Relaxed structures: Ga5P2As3

In Ga5P2As3, one Ga atom in 15 (site 3 of 3) was replaced by Si or Fe. All runs used one cell of 30 atoms, in which the atoms and the lattice relaxed.

Ga5P2As3 (I-4m2), relaxed in LDA (VASP):
{"group": "I-4m2", "cell": {"a": 3.905, "c": 27.634}, "sites": [["As", "2c", 0, 0.5, 0.25], ["As", "4f", 0, 0.5, 0.0514], ["Ga", "2a", 0, 0, 0], ["Ga", "4e", 0, 0, 0.1986], ["Ga", "4e", 0, 0, 0.3971], ["P", "4f", 0, 0.5, 0.6507]]}

Ga5P2As3 (I-4m2), relaxed in PBE (GPAW):
{"group": "I-4m2", "cell": {"a": 4.013, "c": 28.394}, "sites": [["As", "2d", 0, 0.5, 0.75], ["As", "4f", 0, 0.5, 0.5514], ["Ga", "2b", 0, 0, 0.5], ["Ga", "4e", 0, 0, 0.1028], ["Ga", "4e", 0, 0, 0.3013], ["P", "4f", 0, 0.5, 0.1507]]}

Ga5P2As3 (I-4m2), relaxed in r2SCAN (VASP):
{"group": "I-4m2", "cell": {"a": 3.946, "c": 27.922}, "sites": [["As", "2c", 0, 0.5, 0.25], ["As", "4f", 0, 0.5, 0.0513], ["Ga", "2a", 0, 0, 0], ["Ga", "4e", 0, 0, 0.1986], ["Ga", "4e", 0, 0, 0.3973], ["P", "4f", 0, 0.5, 0.6506]]}

Ga5P2As3 (I-4m2), relaxed in WC (SIESTA):
{"group": "I-4m2", "cell": {"a": 3.968, "c": 28.07}, "sites": [["As", "2c", 0, 0.5, 0.25], ["As", "4f", 0, 0.5, 0.0515], ["Ga", "2a", 0, 0, 0], ["Ga", "4e", 0, 0, 0.1986], ["Ga", "4e", 0, 0, 0.397], ["P", "4f", 0, 0.5, 0.6508]]}

Si substituting for Ga (site 3 of 3) in Ga5P2As3 (I-4m2), 1 in 15, relaxed in LDA (VASP):
{"group": "F222", "cell": {"a": 5.533, "b": 16.523, "c": 27.612}, "sites": [["As", "4d", 0.25, 0.25, 0.75], ["As", "8h", 0.25, 0.25, 0.5516], ["As", "8i", 0.25, 0.0837, 0.25], ["As", "16k", 0.2451, 0.0821, 0.0505], ["Ga", "8f", 0, 0.167, 0.5], ["Ga", "8g", 0, 0, 0.1985], ["Ga", "8g", 0, 0, 0.3968], ["Ga", "16k", 0.0006, 0.1671, 0.3016], ["Ga", "16k", 0.0038, 0.1664, 0.8966], ["P", "8h", 0.25, 0.25, 0.15], ["P", "16k", 0.2481, 0.0833, 0.6508], ["Si", "4a", 0, 0, 0]]}

Si substituting for Ga (site 3 of 3) in Ga5P2As3 (I-4m2), 1 in 15, relaxed in PBE (GPAW):
{"group": "F222", "cell": {"a": 5.69, "b": 17.041, "c": 28.381}, "sites": [["As", "4d", 0.25, 0.25, 0.75], ["As", "8h", 0.25, 0.25, 0.5515], ["As", "8i", 0.25, 0.0838, 0.25], ["As", "16k", 0.2434, 0.0816, 0.0501], ["Ga", "8f", 0, 0.1668, 0.5], ["Ga", "8g", 0, 0, 0.1988], ["Ga", "8g", 0, 0, 0.3973], ["Ga", "16k", 0.0008, 0.1671, 0.3014], ["Ga", "16k", 0.004, 0.1663, 0.8969], ["P", "8h", 0.25, 0.25, 0.1499], ["P", "16k", 0.2479, 0.0833, 0.6507], ["Si", "4a", 0, 0, 0]]}

Si substituting for Ga (site 3 of 3) in Ga5P2As3 (I-4m2), 1 in 15, relaxed in r2SCAN (VASP):
{"group": "F222", "cell": {"a": 5.588, "b": 16.699, "c": 27.906}, "sites": [["As", "4d", 0.25, 0.25, 0.75], ["As", "8h", 0.25, 0.25, 0.5516], ["As", "8i", 0.25, 0.0837, 0.25], ["As", "16k", 0.2439, 0.0817, 0.0501], ["Ga", "8f", 0, 0.167, 0.5], ["Ga", "8g", 0, 0, 0.1986], ["Ga", "8g", 0, 0, 0.3971], ["Ga", "16k", 0.0009, 0.1671, 0.3016], ["Ga", "16k", 0.0038, 0.1661, 0.8967], ["P", "8h", 0.25, 0.25, 0.1499], ["P", "16k", 0.2478, 0.0832, 0.6507], ["Si", "4a", 0, 0, 0]]}

Si substituting for Ga (site 3 of 3) in Ga5P2As3 (I-4m2), 1 in 15, relaxed in WC (SIESTA):
{"group": "F222", "cell": {"a": 5.625, "b": 16.839, "c": 28.069}, "sites": [["As", "4d", 0.25, 0.25, 0.75], ["As", "8h", 0.25, 0.25, 0.5517], ["As", "8i", 0.25, 0.0837, 0.25], ["As", "16k", 0.2446, 0.0819, 0.0504], ["Ga", "8f", 0, 0.1669, 0.5], ["Ga", "8g", 0, 0, 0.1986], ["Ga", "8g", 0, 0, 0.3968], ["Ga", "16k", 0.0007, 0.1671, 0.3016], ["Ga", "16k", 0.0037, 0.1663, 0.8966], ["P", "8h", 0.25, 0.25, 0.15], ["P", "16k", 0.2481, 0.0833, 0.6508], ["Si", "4a", 0, 0, 0]]}
